Crystal record: MgZrHg6 (P-6m2)

This crystal was derived from MgTiHg6 (P-6m2; itself made from ScCd3 by substitution) by replacing Ti by Zr.

Method
We optimised the atoms and lattice with plane-wave PBE in Quantum ESPRESSO, keeping the symmetry. For comparison we relaxed it with the machine-learned potential PET-OMat-S.

Computing times, on virtual CPUs of a shared server
Method | k-points | One run
PBE (Quantum ESPRESSO) | 7×7×8 | 1.9 min on 8 CPUs
r2SCAN (VASP) | 7×7×8 | not given
PET-OMat-S | n/a | under 1 s on 1 CPU
One run is the wall time to compute the 8-atom cell from scratch, at fixed geometry with those k-points, plus any analysis of its bands, orbitals and charges, which differs between methods.

The density of states is a broadened average over interpolated bands, and can be 20% or more from the value at the Fermi level itself.

Structure
The crystal is hexagonal (P-6m2). Its primitive cell in POSCAR format:
MgZrHg6
1.0
6.4873 0 0
-3.2436 5.6181 0
0 0 4.9116
Mg Zr Hg
1 1 6
Direct
0.3333 0.6667 0.5
0 0 0
0.4958 0.9916 0
0.8367 0.1633 0.5
0.3266 0.1633 0.5
0.0084 0.5042 0
0.4958 0.5042 0
0.8367 0.6734 0.5

Properties
Property | PBE | PET-OMat-S
Formation energy (eV/atom) | −0.051 | −0.042
Volume per atom (Å³) | 22.38 | 22.40
Bulk modulus (GPa) | n/a | 59
Density of states at E_F (states/eV per atom) | 0.51 | n/a

It has no band gap in PBE, and the states at the Fermi level are mainly Zr d and Hg p.

Stability
At 0 K, PET-OMat-S finds no imaginary vibration in a supercell of 64 atoms.